Relaxed structures: BaMoO4

In BaMoO4, one O atom in 32 was replaced by P or S. All runs used one cell of 48 atoms, in which the atoms and the lattice relaxed.

BaMoO4 (I41/amd), relaxed in vdW-DF3-opt1 (Quantum ESPRESSO):
{"group": "I4_1/amd", "origin": 2, "cell": {"a": 7.983, "c": 7.108}, "sites": [["Ba", "4a", 0, 0.25, 0.875], ["Mo", "4b", 0, 0.25, 0.375], ["O", "16h", 0, 0.0747, 0.2212]]}

BaMoO4 (I41/amd), relaxed in r2SCAN+SOC (our DFT code):
{"group": "I4_1/amd", "origin": 2, "cell": {"a": 8.018, "c": 7.139}, "sites": [["Ba", "4a", 0, 0.25, 0.875], ["Mo", "4b", 0, 0.25, 0.375], ["O", "16h", 0, 0.076, 0.2227]]}

P substituting for O in BaMoO4 (I41/amd), 1 in 32, spin-polarized, relaxed in HSE06 (our DFT code):
48
Lattice="8.0255 0.0491 7.1492 0 -8.2415 -7.2045 8.0255 -0.0491 -7.1492" pbc="T T T"
O 8.018 -6.873 -11.888
Mo 8.023 -8.265 -10.813
O 9.396 -8.234 -9.716
Ba 12.038 -8.23 -9.059
Mo 8.02 -4.15 -8.942
O 12.038 -5.67 -8.208
P 4.013 -5.781 -7.943
O 8.067 -2.75 -7.885
O 7.959 -5.525 -7.85
Ba 8.027 -8.234 -7.235
Mo 12.038 -4.272 -7.151
O 10.648 -8.224 -6.538
O 13.428 -8.224 -6.538
O 10.653 -4.217 -6.077
O 5.436 -3.711 -5.983
Mo 12.038 -8.228 -5.459
Ba 8.044 -4.113 -5.361
O 8.033 -6.824 -4.739
O 8.05 -1.418 -4.677
O 12.038 -6.858 -4.37
O 4.013 -6.848 -4.424
O 4.013 -1.455 -4.351
O 12.038 -1.415 -4.302
Mo 8.029 -8.216 -3.664
Ba 4.013 -4.226 -3.562
Ba 12.038 -4.045 -3.59
O 1.39 -4.168 -2.865
O 6.636 -4.168 -2.865
O 9.404 -4.067 -2.893
O 14.673 -4.067 -2.893
O 6.655 -8.185 -2.567
O 6.631 -0.047 -2.533
Ba 4.013 -0.401 -1.901
Mo 8.031 -4.101 -1.793
O 12.038 -2.517 -1.182
O 4.013 -2.882 -1.141
O 8.092 -5.476 -0.7
O 7.984 -2.701 -0.736
Ba 8.025 -8.185 -0.085
Mo 12.038 -3.679 0.15
O 2.612 -0.149 0.664
O 5.414 -0.149 0.664
O 5.398 -4.168 1.072
O 10.615 -3.662 1.166
Mo 4.013 -0.022 1.718
Ba 8.007 -4.064 1.788
O 8.001 -1.369 2.472
O 9.42 0.003 4.616

P substituting for O in BaMoO4 (I41/amd), 1 in 32, spin-polarized, relaxed in PBEsol (our DFT code):
48
Lattice="7.977 0.0572 7.0728 0 -8.173 -7.1373 7.977 -0.0572 -7.0728" pbc="T T T"
O 7.973 -6.807 -11.801
O 9.355 -8.174 -9.605
Ba 11.965 -8.166 -8.983
Mo 7.969 -4.127 -8.848
O 11.965 -5.646 -8.142
P 3.988 -5.76 -7.792
O 8.022 -2.715 -7.783
O 7.904 -5.508 -7.741
Ba 7.98 -8.171 -7.173
Mo 11.965 -4.243 -7.07
O 10.569 -8.155 -6.501
O 13.362 -8.155 -6.501
O 10.571 -4.19 -5.986
O 5.427 -3.648 -5.902
Ba 7.991 -4.086 -5.308
O 7.981 -6.749 -4.729
O 7.998 -1.437 -4.653
O 3.988 -6.762 -4.358
O 11.965 -6.787 -4.298
O 3.988 -1.477 -4.291
O 11.965 -1.417 -4.262
Mo 7.974 -0.031 -3.576
Ba 3.988 -4.181 -3.526
Ba 11.965 -4.033 -3.546
O 1.394 -4.143 -2.858
O 6.583 -4.143 -2.858
O 9.367 -4.038 -2.885
O 14.563 -4.038 -2.885
O 6.599 -8.117 -2.532
O 6.573 -0.044 -2.49
Ba 3.988 -0.381 -1.883
Mo 7.985 -4.07 -1.775
O 11.965 -2.502 -1.24
O 3.988 -2.837 -1.147
O 8.05 -5.45 -0.668
O 7.932 -2.658 -0.711
Ba 7.974 -8.114 -0.1
Mo 11.965 -3.621 0.148
O 2.577 -0.134 0.619
O 5.4 -0.134 0.619
O 5.383 -4.133 1.087
O 10.527 -3.59 1.171
Mo 3.988 0.003 1.684
Mo 11.965 0.014 1.726
Ba 7.963 -4.029 1.765
O 7.956 -1.379 2.42
Mo 7.98 0.026 3.497
O 9.381 0.013 4.583

P substituting for O in BaMoO4 (I41/amd), 1 in 32, spin-polarized, relaxed in r2SCAN (our DFT code):
48
Lattice="8.0094 0.0475 7.1566 0 -8.2118 -7.2102 8.0094 -0.0475 -7.1566" pbc="T T T"
O 8.007 -6.829 -11.915
Mo 8.004 -8.227 -10.828
O 9.386 -8.2 -9.722
Ba 12.014 -8.203 -9.074
Mo 8.006 -4.131 -8.949
O 12.014 -5.67 -8.223
P 4.005 -5.771 -7.885
O 8.062 -2.718 -7.888
O 7.936 -5.513 -7.845
Ba 8.011 -8.202 -7.246
Mo 12.014 -4.266 -7.155
O 10.617 -8.198 -6.547
O 13.411 -8.198 -6.547
O 10.619 -4.214 -6.073
O 5.442 -3.643 -5.983
Ba 8.025 -4.092 -5.366
O 8.012 -6.781 -4.758
O 8.025 -1.423 -4.689
O 4.005 -6.829 -4.421
O 12.014 -6.824 -4.355
O 4.005 -1.47 -4.35
O 12.014 -1.441 -4.301
Mo 8.015 -8.179 -3.671
Ba 4.005 -4.214 -3.571
Ba 12.014 -4.066 -3.59
O 1.4 -4.161 -2.873
O 6.609 -4.161 -2.873
O 9.395 -4.047 -2.9
O 14.634 -4.047 -2.9
O 6.633 -8.153 -2.566
O 6.603 -0.027 -2.533
Ba 4.005 -0.397 -1.899
Mo 8.013 -4.084 -1.793
O 12.014 -2.512 -1.224
O 4.005 -2.87 -1.146
O 8.083 -5.465 -0.688
O 7.957 -2.671 -0.732
Ba 8.008 -8.155 -0.089
Mo 12.014 -3.638 0.154
O 2.594 -0.181 0.655
O 5.415 -0.181 0.655
O 5.4 -4.166 1.083
O 10.576 -3.596 1.173
Mo 4.005 -0.043 1.717
Ba 7.994 -4.045 1.791
Mo 12.014 0.01 1.751
O 7.994 -1.375 2.468
O 9.416 0.021 4.623

S substituting for O in BaMoO4 (I41/amd), 1 in 32, relaxed in HSE06 (our DFT code):
48
Lattice="8.0221 0.0493 7.1551 0 -8.2125 -7.2108 8.0221 -0.0493 -7.1551" pbc="T T T"
O 8.016 -6.839 -11.894
Mo 8.024 -8.232 -10.822
O 9.4 -8.202 -9.727
Ba 12.033 -8.205 -9.05
Mo 8.011 -4.118 -8.957
O 12.033 -5.642 -8.228
S 4.011 -5.724 -8.098
O 7.973 -5.497 -7.87
O 8.037 -2.723 -7.889
Ba 8.015 -8.186 -7.242
Mo 12.033 -4.247 -7.164
O 10.645 -8.202 -6.536
O 13.422 -8.202 -6.536
O 10.649 -4.2 -6.088
O 5.398 -3.796 -5.958
Ba 8.03 -4.092 -5.372
O 8.028 -6.789 -4.739
O 8.051 -1.41 -4.685
O 4.011 -6.819 -4.443
O 12.033 -6.826 -4.375
O 4.011 -1.448 -4.335
O 12.033 -1.429 -4.272
Mo 8.02 -8.183 -3.667
Ba 4.011 -4.182 -3.561
Ba 12.033 -4.068 -3.623
O 1.389 -4.116 -2.867
O 6.633 -4.116 -2.867
O 9.399 -4.041 -2.909
O 14.667 -4.041 -2.909
O 6.644 -8.152 -2.572
O 6.633 -0.048 -2.537
Ba 4.011 -0.352 -1.879
Mo 8.033 -4.068 -1.801
O 4.011 -2.846 -1.133
O 12.033 -2.547 -1.096
O 8.072 -5.448 -0.714
O 8.007 -2.674 -0.734
Ba 8.03 -8.137 -0.087
Mo 12.033 -3.787 0.135
O 2.618 -0.15 0.676
O 5.404 -0.15 0.676
O 5.395 -4.151 1.067
O 10.646 -3.747 1.197
Mo 4.011 -0.042 1.74
Ba 8.014 -4.043 1.784
Mo 12.033 0.009 1.755
O 7.993 -1.36 2.47
O 9.411 0.001 4.619

S substituting for O in BaMoO4 (I41/amd), 1 in 32, relaxed in PBEsol (our DFT code):
48
Lattice="7.9703 0.053 7.0784 0 -8.1532 -7.1382 7.9703 -0.053 -7.0784" pbc="T T T"
O 7.965 -6.771 -11.8
Mo 7.971 -8.171 -10.715
O 9.354 -8.14 -9.608
Ba 11.955 -8.153 -8.964
Mo 7.958 -4.087 -8.858
O 11.955 -5.628 -8.161
S 3.985 -5.711 -7.986
O 7.915 -5.472 -7.758
O 7.989 -2.681 -7.783
Ba 7.964 -8.124 -7.173
Mo 11.955 -4.229 -7.083
O 10.56 -8.147 -6.492
O 13.351 -8.147 -6.492
O 10.562 -4.182 -5.996
O 5.384 -3.746 -5.878
Ba 7.976 -4.06 -5.314
O 7.975 -6.718 -4.722
O 7.997 -1.418 -4.66
O 3.985 -6.751 -4.38
O 11.955 -6.769 -4.297
O 3.985 -1.472 -4.274
O 11.955 -1.439 -4.217
Mo 7.97 -8.118 -3.637
Ba 11.955 -4.051 -3.577
Ba 3.985 -4.155 -3.525
O 1.394 -4.088 -2.858
O 6.577 -4.088 -2.858
O 9.359 -4.008 -2.897
O 14.552 -4.008 -2.897
O 6.587 -8.087 -2.53
O 6.571 -0.041 -2.491
Ba 3.985 -0.349 -1.858
Mo 7.983 -4.034 -1.78
O 3.985 -2.816 -1.138
O 11.955 -2.529 -1.147
O 8.025 -5.419 -0.68
O 7.951 -2.628 -0.705
Ba 7.977 -8.071 -0.094
Mo 11.955 -3.746 0.13
O 2.584 -0.153 0.637
O 5.386 -0.153 0.637
O 5.378 -4.129 1.082
O 10.557 -3.693 1.2
Mo 3.985 -0.038 1.712
Mo 11.955 0.003 1.737
Ba 7.965 -4.007 1.764
O 7.943 -1.365 2.419
O 9.37 0.012 4.587

S substituting for O in BaMoO4 (I41/amd), 1 in 32, relaxed in r2SCAN (our DFT code):
48
Lattice="8.0042 0.0509 7.1621 0 -8.1912 -7.2199 8.0042 -0.0509 -7.1621" pbc="T T T"
O 8 -6.794 -11.923
Mo 8.003 -8.195 -10.839
O 9.387 -8.165 -9.735
Ba 12.006 -8.2 -9.068
Mo 7.996 -4.091 -8.963
O 12.006 -5.661 -8.241
S 4.002 -5.74 -8.061
O 7.952 -5.477 -7.865
O 8.027 -2.684 -7.891
Ba 7.996 -8.149 -7.255
Mo 12.006 -4.259 -7.167
O 10.613 -4.212 -6.083
O 5.401 -3.755 -5.961
Ba 8.012 -4.064 -5.376
O 8.008 -6.743 -4.761
O 8.029 -1.405 -4.697
O 4.002 -6.809 -4.452
O 12.006 -6.815 -4.366
O 4.002 -1.48 -4.335
O 12.006 -1.459 -4.268
Mo 8.005 -8.144 -3.677
Ba 4.002 -4.19 -3.568
Ba 12.006 -4.09 -3.62
O 1.398 -4.096 -2.878
O 6.606 -4.096 -2.878
O 9.39 -4.014 -2.915
O 14.622 -4.014 -2.915
O 6.621 -8.114 -2.572
O 6.603 -0.025 -2.536
Ba 4.002 -0.368 -1.881
Mo 8.013 -4.04 -1.801
O 4.002 -2.85 -1.138
O 12.006 -2.552 -1.14
O 8.056 -5.426 -0.703
O 7.981 -2.633 -0.729
Ba 8.012 -8.098 -0.093
Mo 12.006 -3.768 0.134
O 2.601 -0.188 0.665
O 5.404 -0.188 0.665
O 10.61 -0.007 0.67
O 13.403 -0.007 0.67
O 5.396 -4.161 1.079
O 10.608 -3.705 1.201
Mo 4.002 -0.068 1.737
Ba 7.996 -4.013 1.786
Mo 12.006 -0.009 1.759
O 7.98 -1.354 2.465
O 9.406 0.026 4.626

S substituting for O in BaMoO4 (I41/amd), 1 in 32, relaxed in r2SCAN+SOC (our DFT code):
48
Lattice="7.9979 0.0508 7.1637 0 -8.1906 -7.2213 7.9979 -0.0508 -7.1637" pbc="T T T"
O 7.99 -6.757 -11.923
Mo 7.994 -8.158 -10.838
O 6.593 -8.183 -9.756
O 9.378 -8.129 -9.734
Mo 7.989 -4.055 -8.964
O 11.997 -5.697 -8.244
S 3.999 -5.777 -8.066
O 7.946 -5.44 -7.865
O 8.023 -2.647 -7.893
Ba 7.987 -8.109 -7.255
Mo 11.997 -4.296 -7.17
O 10.604 -4.246 -6.085
O 5.397 -3.792 -5.963
Ba 8.011 -4.023 -5.376
O 8.005 -6.706 -4.759
O 8.02 -1.369 -4.695
O 3.999 -6.845 -4.457
O 11.997 -6.847 -4.371
O 3.999 -1.513 -4.34
O 11.997 -1.496 -4.271
Mo 8.002 -8.107 -3.675
Ba 3.999 -4.229 -3.57
Ba 11.997 -4.129 -3.621
O 1.397 -4.062 -2.878
O 6.601 -4.062 -2.878
O 9.385 -3.981 -2.912
O 14.608 -3.981 -2.912
O 6.618 -8.078 -2.571
O 9.403 -8.132 -2.593
Ba 3.999 -0.406 -1.884
Ba 11.997 -0.047 -1.85
Mo 8.006 -4.004 -1.8
O 3.999 -2.887 -1.138
O 11.997 -2.588 -1.138
O 8.05 -5.389 -0.701
O 7.973 -2.596 -0.729
Ba 8.009 -8.058 -0.091
Mo 11.997 -3.806 0.133
O 2.598 -0.224 0.663
O 5.4 -0.224 0.663
O 10.6 -0.038 0.667
O 13.394 -0.038 0.667
O 5.392 -4.196 1.079
O 10.599 -3.741 1.201
Mo 3.999 -0.105 1.735
Ba 7.985 -3.973 1.788
Mo 11.997 -0.041 1.755
O 7.976 -1.318 2.468
